Relaxed structures: Ti2NbRu3

In Ti2NbRu3, every Nb atom was replaced by Mo or Ta. Each began in the structure of Ti2NbRu3, and the atoms and the lattice relaxed within its symmetry.

Ti2TaRu3 (P4/mmm), relaxed in PBEsol (VASP):
{"group": "P4/mmm", "cell": {"a": 3.071, "c": 9.262}, "sites": [["Ru", "1c", 0.5, 0.5, 0], ["Ru", "2h", 0.5, 0.5, 0.3266], ["Ta", "1b", 0, 0, 0.5], ["Ti", "2g", 0, 0, 0.1621]]}
